Relaxed structures: Cs3BiCl6

In Cs3BiCl6, every Cs atom was replaced by K, Rb or Tl. Each began in the structure of Cs3BiCl6, and the atoms and the lattice relaxed within its symmetry.

Cs3BiCl6 (Fm-3m), unstable to distortion according to a learned potential, relaxed in r2SCAN (VASP):
{"group": "Fm-3m", "cell": {"a": 11.862}, "sites": [["Bi", "4a", 0, 0, 0], ["Cl", "24e", 0, 0, 0.2277], ["Cs", "4b", 0, 0, 0.5], ["Cs", "8c", 0.25, 0.25, 0.25]]}

Cs3BiCl6 (Fm-3m), unstable to distortion according to a learned potential, relaxed in PBEsol (Quantum ESPRESSO):
{"group": "Fm-3m", "cell": {"a": 11.751}, "sites": [["Bi", "4a", 0, 0, 0], ["Cl", "24e", 0, 0, 0.2289], ["Cs", "4b", 0, 0, 0.5], ["Cs", "8c", 0.25, 0.25, 0.25]]}

Cs3BiCl6 (Fm-3m), unstable to distortion according to a learned potential, relaxed in LDA (CP2K):
{"group": "Fm-3m", "cell": {"a": 11.537}, "sites": [["Bi", "4a", 0, 0, 0], ["Cl", "24e", 0, 0, 0.2311], ["Cs", "4b", 0, 0, 0.5], ["Cs", "8c", 0.25, 0.25, 0.25]]}

K3BiCl6 (Fm-3m), unstable to distortion according to a learned potential, relaxed in r2SCAN (VASP):
{"group": "Fm-3m", "cell": {"a": 11.231}, "sites": [["Bi", "4a", 0, 0, 0], ["Cl", "24e", 0, 0, 0.2395], ["K", "4b", 0, 0, 0.5], ["K", "8c", 0.25, 0.25, 0.25]]}

K3BiCl6 (Fm-3m), unstable to distortion according to a learned potential, relaxed in PBEsol (Quantum ESPRESSO):
{"group": "Fm-3m", "cell": {"a": 11.173}, "sites": [["Bi", "4a", 0, 0, 0], ["Cl", "24e", 0, 0, 0.2399], ["K", "4b", 0, 0, 0.5], ["K", "8c", 0.25, 0.25, 0.25]]}

K3BiCl6 (Fm-3m), unstable to distortion according to a learned potential, relaxed in LDA (CP2K):
{"group": "Fm-3m", "cell": {"a": 10.954}, "sites": [["Bi", "4a", 0, 0, 0], ["Cl", "24e", 0, 0, 0.2427], ["K", "4b", 0, 0, 0.5], ["K", "8c", 0.25, 0.25, 0.25]]}

Rb3BiCl6 (Fm-3m), unstable to distortion according to a learned potential, relaxed in r2SCAN (VASP):
{"group": "Fm-3m", "cell": {"a": 11.51}, "sites": [["Bi", "4a", 0, 0, 0], ["Cl", "24e", 0, 0, 0.2341], ["Rb", "4b", 0, 0, 0.5], ["Rb", "8c", 0.25, 0.25, 0.25]]}

Rb3BiCl6 (Fm-3m), unstable to distortion according to a learned potential, relaxed in PBEsol (Quantum ESPRESSO):
{"group": "Fm-3m", "cell": {"a": 11.439}, "sites": [["Bi", "4a", 0, 0, 0], ["Cl", "24e", 0, 0, 0.2347], ["Rb", "4b", 0, 0, 0.5], ["Rb", "8c", 0.25, 0.25, 0.25]]}

Rb3BiCl6 (Fm-3m), unstable to distortion according to a learned potential, relaxed in LDA (CP2K):
{"group": "Fm-3m", "cell": {"a": 11.229}, "sites": [["Bi", "4a", 0, 0, 0], ["Cl", "24e", 0, 0, 0.2371], ["Rb", "4b", 0, 0, 0.5], ["Rb", "8c", 0.25, 0.25, 0.25]]}

Tl3BiCl6 (Fm-3m), unstable to distortion according to a learned potential, relaxed in PBEsol (Quantum ESPRESSO):
{"group": "Fm-3m", "cell": {"a": 11.182}, "sites": [["Bi", "4a", 0, 0, 0], ["Cl", "24e", 0, 0, 0.2395], ["Tl", "4b", 0, 0, 0.5], ["Tl", "8c", 0.25, 0.25, 0.25]]}

Tl3BiCl6 (Fm-3m), unstable to distortion according to a learned potential, relaxed in LDA (CP2K):
{"group": "Fm-3m", "cell": {"a": 10.985}, "sites": [["Bi", "4a", 0, 0, 0], ["Cl", "24e", 0, 0, 0.2419], ["Tl", "4b", 0, 0, 0.5], ["Tl", "8c", 0.25, 0.25, 0.25]]}

Rb3BiCl6 (Fm-3m), held on the lattice of Cs3BiCl6, relaxed in r2SCAN (VASP):
{"group": "Fm-3m", "cell": {"a": 11.862}, "sites": [["Bi", "4a", 0, 0, 0], ["Cl", "24e", 0, 0, 0.23], ["Rb", "4b", 0, 0, 0.5], ["Rb", "8c", 0.25, 0.25, 0.25]]}

Rb3BiCl6 (Fm-3m), held on the lattice of Cs3BiCl6, relaxed in PBEsol (Quantum ESPRESSO):
{"group": "Fm-3m", "cell": {"a": 11.751}, "sites": [["Bi", "4a", 0, 0, 0], ["Cl", "24e", 0, 0, 0.2309], ["Rb", "4b", 0, 0, 0.5], ["Rb", "8c", 0.25, 0.25, 0.25]]}

Rb3BiCl6 (Fm-3m), held on the lattice of Cs3BiCl6, relaxed in LDA (CP2K):
{"group": "Fm-3m", "cell": {"a": 11.537}, "sites": [["Bi", "4a", 0, 0, 0], ["Cl", "24e", 0, 0, 0.2338], ["Rb", "4b", 0, 0, 0.5], ["Rb", "8c", 0.25, 0.25, 0.25]]}
